Crystal record: Mn2SeTe (P-4m2)

Mn2SeTe was derived from Cd2SeTe (P-4m2; itself made from CdTe by substitution) by replacing Cd by Mn.

Method
Structure relaxed by PBEsol in the program VASP. Also run on that structure: r2SCAN (VASP). Relaxed separately: the machine-learned potential PET-OMat-S.

Computing times, on virtual CPUs of a shared server
Method | k-points | One run
PBEsol (VASP) | 9×9×6 | 2.9 min on 1 CPU
r2SCAN (VASP) | 9×9×6 | 6 min on 4 CPUs
PET-OMat-S | n/a | under 1 s on 1 CPU
One run is the wall time to compute the 4-atom cell from scratch, at fixed geometry with those k-points, plus any analysis of its bands, orbitals and charges, which differs between methods.

Spin-orbit coupling is left out of the properties listed below, though the crystal holds Te. The formation energy's elemental references include antiferromagnetic fcc Mn. Bulk Mn2SeTe was computed with parallel spins. At its relaxed geometry under PBEsol, the lower of two antiparallel starts ends about 245 meV per magnetic atom lower, so the moment, gap and stability given are not the ground state's.

Properties
Band gap (eV): PBEsol gives 0.00, r2SCAN gives 0.21
Formation energy (eV/atom): PBEsol gives −0.005, PET-OMat-S gives −0.214
Spin moment per atom (μB): PBEsol gives 2.42, r2SCAN gives 2.50
Volume per atom (Å³): PBEsol gives 27.19, PET-OMat-S gives 28.95
Bulk modulus (GPa): PET-OMat-S gives 33

It has no band gap in PBEsol, and the states at the Fermi level are mainly Mn d. Local-orbital PBE in the program CP2K disagrees on the formation energy, giving −0.343 eV/atom.

Stability
At 0 K, PBEsol finds no imaginary vibration at the zone centre.

Structure
data_Mn2SeTe
_symmetry_space_group_name_H-M 'P-4m2'
_symmetry_Int_Tables_number 115
_cell_length_a 4.251
_cell_length_b 4.251
_cell_length_c 6.018
_cell_angle_alpha 90
_cell_angle_beta 90
_cell_angle_gamma 90
loop_
_atom_site_label
_atom_site_fract_x
_atom_site_fract_y
_atom_site_fract_z
Se1 0 0 0
Mn1 0 0.5 0.2251
Te1 0.5 0.5 0.5